Relaxed structures: Ta2CSi

In Ta2CSi, every Si atom was replaced by Al, Cr or Ge. Each began in the structure of Ta2CSi, and the atoms and the lattice relaxed within its symmetry.

Ta2CGe (R-3m), relaxed in r2SCAN (VASP):
{"group": "R-3m", "cell": {"a": 3.194, "c": 19.595}, "sites": [["C", "3a", 0, 0, 0], ["Ge", "3b", 0, 0, 0.5], ["Ta", "6c", 0, 0, 0.2742]]}

Ta2CGe (R-3m), held on the lattice of Ta2CSi, relaxed in PBEsol (GPAW):
{"group": "R-3m", "cell": {"a": 3.113, "c": 19.783}, "sites": [["C", "3a", 0, 0, 0], ["Ge", "3b", 0, 0, 0.5], ["Ta", "6c", 0, 0, 0.2738]]}

Ta2CGe (R-3m), held on the lattice of Ta2CSi, relaxed in r2SCAN (VASP):
{"group": "R-3m", "cell": {"a": 3.143, "c": 19.685}, "sites": [["C", "3a", 0, 0, 0], ["Ge", "3b", 0, 0, 0.5], ["Ta", "6c", 0, 0, 0.2737]]}
